Relaxed structures: TiZrCN

The amount of V in TiZrCN was varied, by putting it in place of one Zr atom (next to 5 C and 1 N) in cells of 32 and 16 atoms. In each cell the atoms and the lattice relaxed.

V substituting for Zr (next to 5 C and 1 N) in TiZrCN (P4mm), 12.5% V, relaxed in r2SCAN (VASP):
{"group": "I4mm", "cell": {"a": 6.298, "c": 17.883}, "sites": [["C", "2a", 0, 0, 0.1241], ["C", "2a", 0, 0, 0.6198], ["C", "4b", 0, 0.5, 0.1192], ["C", "8c", 0.2409, 0.2409, 0.2472], ["N", "2a", 0, 0, 0.3836], ["N", "2a", 0, 0, 0.8807], ["N", "4b", 0, 0.5, 0.3801], ["N", "8c", 0.2499, 0.2499, 0.0031], ["Ti", "2a", 0, 0, 0.0085], ["Ti", "2a", 0, 0, 0.5076], ["Ti", "4b", 0, 0.5, 0.0062], ["Ti", "8c", 0.2487, 0.2487, 0.1214], ["V", "2a", 0, 0, 0.236], ["Zr", "2a", 0, 0, 0.7445], ["Zr", "4b", 0, 0.5, 0.2442], ["Zr", "8c", 0.2478, 0.2478, 0.3772]]}

V substituting for Zr (next to 5 C and 1 N) in TiZrCN (P4mm), 12.5% V, relaxed in PBEsol (VASP):
{"group": "I4mm", "cell": {"a": 6.249, "c": 17.728}, "sites": [["C", "2a", 0, 0, 0.1244], ["C", "2a", 0, 0, 0.6199], ["C", "4b", 0, 0.5, 0.1195], ["C", "8c", 0.2405, 0.2405, 0.2468], ["N", "2a", 0, 0, 0.3828], ["N", "2a", 0, 0, 0.8808], ["N", "4b", 0, 0.5, 0.3798], ["N", "8c", 0.2498, 0.2498, 0.0033], ["Ti", "2a", 0, 0, 0.0079], ["Ti", "2a", 0, 0, 0.5069], ["Ti", "4b", 0, 0.5, 0.0055], ["Ti", "8c", 0.249, 0.249, 0.1214], ["V", "2a", 0, 0, 0.2372], ["Zr", "2a", 0, 0, 0.7452], ["Zr", "4b", 0, 0.5, 0.2448], ["Zr", "8c", 0.2479, 0.2479, 0.3774]]}

V substituting for Zr (next to 5 C and 1 N) in TiZrCN (P4mm), 25% V, relaxed in r2SCAN (VASP):
16
Lattice="-3.1239 -3.1239 0 -3.1239 3.1239 0 3.1239 0 -8.912" pbc="T T T"
N -3.124 0 -6.77
N 0 0 -6.838
Zr -1.562 -1.562 -6.705
Zr -1.562 1.562 -6.705
C -1.562 -1.562 -4.388
Zr -3.124 0 -4.356
C -1.562 1.562 -4.388
V 0 0 -4.196
Ti -1.562 -1.562 -2.185
C 0 0 -2.228
Ti -1.562 1.562 -2.185
C -3.124 0 -2.138
N -1.562 -1.562 -0.057
Ti -3.124 0 -0.128
Ti 0 0 -0.149
N -1.562 1.562 -0.057

V substituting for Zr (next to 5 C and 1 N) in TiZrCN (P4mm), 25% V, relaxed in PBEsol (VASP):
16
Lattice="-3.1007 -3.1007 0 -3.1007 3.1007 0 3.1007 0 -8.8253" pbc="T T T"
N -3.101 0 -6.704
N 0 0 -6.749
Zr -1.55 -1.55 -6.646
Zr -1.55 1.55 -6.646
C -1.55 -1.55 -4.336
Zr -3.101 0 -4.326
C -1.55 1.55 -4.336
V 0 0 -4.183
Ti -1.55 -1.55 -2.162
C 0 0 -2.213
Ti -1.55 1.55 -2.162
C -3.101 0 -2.121
N -1.55 -1.55 -0.06
Ti -3.101 0 -0.117
Ti 0 0 -0.13
N -1.55 1.55 -0.06
